Relaxed structures: Ti3IrSi4

Biaxial strain was applied to Ti3IrSi4 in the (001) plane. Positive strain is tensile. Indices refer to the conventional cell of the ordered crystal (Pm). The atoms and the rest of the lattice relaxed, so that the only stress is the imposed one.

Ti3IrSi4 (Pm), -1% biaxial strain in the (001) plane, relaxed in r2SCAN (VASP):
{"group": "Pm", "cell": {"a": 4.865, "b": 3.722, "c": 6.302, "beta": 91.56}, "sites": [["Ir", "1b", 0.3754, 0.5, 0.6726], ["Si", "1a", 0.1556, 0, 0.4689], ["Si", "1a", 0.355, 0, 0.9426], ["Si", "1b", 0.6393, 0.5, 0.0426], ["Si", "1b", 0.8519, 0.5, 0.5516], ["Ti", "1a", 0.6392, 0, 0.3188], ["Ti", "1a", 0.8607, 0, 0.8242], ["Ti", "1b", 0.1228, 0.5, 0.1787]]}

Ti3IrSi4 (Pm), -1% biaxial strain in the (001) plane, relaxed in PBEsol (VASP):
{"group": "Pm", "cell": {"a": 4.849, "b": 3.727, "c": 6.215, "beta": 91.47}, "sites": [["Ir", "1b", 0.3735, 0.5, 0.6738], ["Si", "1a", 0.1554, 0, 0.4671], ["Si", "1a", 0.3541, 0, 0.9434], ["Si", "1b", 0.6421, 0.5, 0.0443], ["Si", "1b", 0.8502, 0.5, 0.5504], ["Ti", "1a", 0.6389, 0, 0.32], ["Ti", "1a", 0.8602, 0, 0.8241], ["Ti", "1b", 0.1256, 0.5, 0.1768]]}

Ti3IrSi4 (Pm), -1% biaxial strain in the (001) plane, relaxed in PBE (SIESTA):
{"group": "Pm", "cell": {"a": 4.899, "b": 3.756, "c": 6.321, "beta": 91.52}, "sites": [["Ir", "1b", 0.3754, 0.5, 0.6722], ["Si", "1a", 0.1557, 0, 0.4675], ["Si", "1a", 0.3542, 0, 0.9431], ["Si", "1b", 0.6407, 0.5, 0.0441], ["Si", "1b", 0.8515, 0.5, 0.5509], ["Ti", "1a", 0.6384, 0, 0.32], ["Ti", "1a", 0.8603, 0, 0.824], ["Ti", "1b", 0.1238, 0.5, 0.1782]]}

Ti3IrSi4 (Pm), -0.5% biaxial strain in the (001) plane, relaxed in r2SCAN (VASP):
{"group": "Pm", "cell": {"a": 4.89, "b": 3.74, "c": 6.262, "beta": 91.61}, "sites": [["Ir", "1b", 0.3753, 0.5, 0.6728], ["Si", "1a", 0.1554, 0, 0.4684], ["Si", "1a", 0.3555, 0, 0.9418], ["Si", "1b", 0.6387, 0.5, 0.043], ["Si", "1b", 0.8519, 0.5, 0.5522], ["Ti", "1a", 0.6394, 0, 0.3203], ["Ti", "1a", 0.8607, 0, 0.8249], ["Ti", "1b", 0.1232, 0.5, 0.1767]]}

Ti3IrSi4 (Pm), -0.5% biaxial strain in the (001) plane, relaxed in PBEsol (VASP):
{"group": "Pm", "cell": {"a": 4.874, "b": 3.746, "c": 6.175, "beta": 91.53}, "sites": [["Ir", "1b", 0.3733, 0.5, 0.6736], ["Si", "1a", 0.1551, 0, 0.4666], ["Si", "1a", 0.3546, 0, 0.9425], ["Si", "1b", 0.6415, 0.5, 0.0448], ["Si", "1b", 0.8502, 0.5, 0.551], ["Ti", "1a", 0.6391, 0, 0.3215], ["Ti", "1a", 0.8601, 0, 0.8248], ["Ti", "1b", 0.126, 0.5, 0.1751]]}

Ti3IrSi4 (Pm), -0.5% biaxial strain in the (001) plane, relaxed in PBE (SIESTA):
{"group": "Pm", "cell": {"a": 4.924, "b": 3.775, "c": 6.279, "beta": 91.56}, "sites": [["Ir", "1b", 0.3751, 0.5, 0.6724], ["Si", "1a", 0.1554, 0, 0.4669], ["Si", "1a", 0.3547, 0, 0.9421], ["Si", "1b", 0.6402, 0.5, 0.0447], ["Si", "1b", 0.8514, 0.5, 0.5515], ["Ti", "1a", 0.6386, 0, 0.3215], ["Ti", "1a", 0.8603, 0, 0.8248], ["Ti", "1b", 0.1242, 0.5, 0.1761]]}

Ti3IrSi4 (Pm), +0.5% biaxial strain in the (001) plane, relaxed in r2SCAN (VASP):
{"group": "Pm", "cell": {"a": 4.939, "b": 3.778, "c": 6.187, "beta": 91.75}, "sites": [["Ir", "1b", 0.3748, 0.5, 0.6726], ["Si", "1a", 0.155, 0, 0.4678], ["Si", "1a", 0.3563, 0, 0.94], ["Si", "1b", 0.6378, 0.5, 0.0437], ["Si", "1b", 0.8515, 0.5, 0.5532], ["Ti", "1a", 0.64, 0, 0.3229], ["Ti", "1a", 0.8605, 0, 0.8262], ["Ti", "1b", 0.1241, 0.5, 0.1737]]}

Ti3IrSi4 (Pm), +0.5% biaxial strain in the (001) plane, relaxed in PBEsol (VASP):
{"group": "Pm", "cell": {"a": 4.923, "b": 3.784, "c": 6.101, "beta": 91.68}, "sites": [["Ir", "1b", 0.373, 0.5, 0.6727], ["Si", "1a", 0.1547, 0, 0.4661], ["Si", "1a", 0.3552, 0, 0.9407], ["Si", "1b", 0.6408, 0.5, 0.0455], ["Si", "1b", 0.8499, 0.5, 0.5521], ["Ti", "1a", 0.6396, 0, 0.3241], ["Ti", "1a", 0.8597, 0, 0.8263], ["Ti", "1b", 0.1271, 0.5, 0.1726]]}

Ti3IrSi4 (Pm), +0.5% biaxial strain in the (001) plane, relaxed in PBE (SIESTA):
{"group": "Pm", "cell": {"a": 4.973, "b": 3.813, "c": 6.204, "beta": 91.7}, "sites": [["Ir", "1b", 0.3745, 0.5, 0.6719], ["Si", "1a", 0.1551, 0, 0.4662], ["Si", "1a", 0.3555, 0, 0.9403], ["Si", "1b", 0.6395, 0.5, 0.0455], ["Si", "1b", 0.8508, 0.5, 0.5526], ["Ti", "1a", 0.6391, 0, 0.324], ["Ti", "1a", 0.8601, 0, 0.8262], ["Ti", "1b", 0.1253, 0.5, 0.1733]]}

Ti3IrSi4 (Pm), +1% biaxial strain in the (001) plane, relaxed in r2SCAN (VASP):
{"group": "Pm", "cell": {"a": 4.964, "b": 3.797, "c": 6.153, "beta": 91.83}, "sites": [["Ir", "1b", 0.3746, 0.5, 0.6723], ["Si", "1a", 0.1549, 0, 0.4677], ["Si", "1a", 0.3565, 0, 0.9391], ["Si", "1b", 0.6374, 0.5, 0.0439], ["Si", "1b", 0.8513, 0.5, 0.5536], ["Ti", "1a", 0.6403, 0, 0.324], ["Ti", "1a", 0.8603, 0, 0.8268], ["Ti", "1b", 0.1247, 0.5, 0.1727]]}

Ti3IrSi4 (Pm), +1% biaxial strain in the (001) plane, relaxed in PBEsol (VASP):
{"group": "Pm", "cell": {"a": 4.947, "b": 3.803, "c": 6.066, "beta": 91.77}, "sites": [["Ir", "1b", 0.3728, 0.5, 0.6722], ["Si", "1a", 0.1546, 0, 0.4659], ["Si", "1a", 0.3554, 0, 0.9397], ["Si", "1b", 0.6405, 0.5, 0.0459], ["Si", "1b", 0.8497, 0.5, 0.5526], ["Ti", "1a", 0.6399, 0, 0.3252], ["Ti", "1a", 0.8594, 0, 0.827], ["Ti", "1b", 0.1277, 0.5, 0.1715]]}

Ti3IrSi4 (Pm), +1% biaxial strain in the (001) plane, relaxed in PBE (SIESTA):
{"group": "Pm", "cell": {"a": 4.998, "b": 3.832, "c": 6.168, "beta": 91.79}, "sites": [["Ir", "1b", 0.3744, 0.5, 0.6716], ["Si", "1a", 0.1551, 0, 0.4661], ["Si", "1a", 0.3557, 0, 0.9393], ["Si", "1b", 0.6392, 0.5, 0.0458], ["Si", "1b", 0.8505, 0.5, 0.553], ["Ti", "1a", 0.6394, 0, 0.3251], ["Ti", "1a", 0.8597, 0, 0.8268], ["Ti", "1b", 0.126, 0.5, 0.1722]]}

Ti3IrSi4 (Pm), +1% biaxial strain in the (001) plane, other dimensions held, relaxed in r2SCAN (VASP):
{"group": "Pm", "cell": {"a": 4.964, "b": 3.797, "c": 6.223, "beta": 91.69}, "sites": [["Ir", "1b", 0.3752, 0.5, 0.673], ["Si", "1a", 0.1558, 0, 0.4685], ["Si", "1a", 0.3563, 0, 0.9391], ["Si", "1b", 0.6372, 0.5, 0.0434], ["Si", "1b", 0.8512, 0.5, 0.5534], ["Ti", "1a", 0.6405, 0, 0.3227], ["Ti", "1a", 0.8603, 0, 0.8261], ["Ti", "1b", 0.1236, 0.5, 0.1738]]}

Ti3IrSi4 (Pm), +1% biaxial strain in the (001) plane, other dimensions held, relaxed in PBEsol (VASP):
{"group": "Pm", "cell": {"a": 4.947, "b": 3.803, "c": 6.137, "beta": 91.61}, "sites": [["Ir", "1b", 0.3734, 0.5, 0.673], ["Si", "1a", 0.1555, 0, 0.4669], ["Si", "1a", 0.3552, 0, 0.9398], ["Si", "1b", 0.6403, 0.5, 0.0453], ["Si", "1b", 0.8495, 0.5, 0.5524], ["Ti", "1a", 0.6401, 0, 0.3238], ["Ti", "1a", 0.8595, 0, 0.8261], ["Ti", "1b", 0.1265, 0.5, 0.1728]]}

Ti3IrSi4 (Pm), +1% biaxial strain in the (001) plane, other dimensions held, relaxed in PBE (SIESTA):
{"group": "Pm", "cell": {"a": 4.998, "b": 3.832, "c": 6.242, "beta": 91.64}, "sites": [["Ir", "1b", 0.375, 0.5, 0.6721], ["Si", "1a", 0.1559, 0, 0.467], ["Si", "1a", 0.3555, 0, 0.9393], ["Si", "1b", 0.6389, 0.5, 0.0453], ["Si", "1b", 0.8505, 0.5, 0.5529], ["Ti", "1a", 0.6397, 0, 0.3239], ["Ti", "1a", 0.8597, 0, 0.826], ["Ti", "1b", 0.1247, 0.5, 0.1736]]}
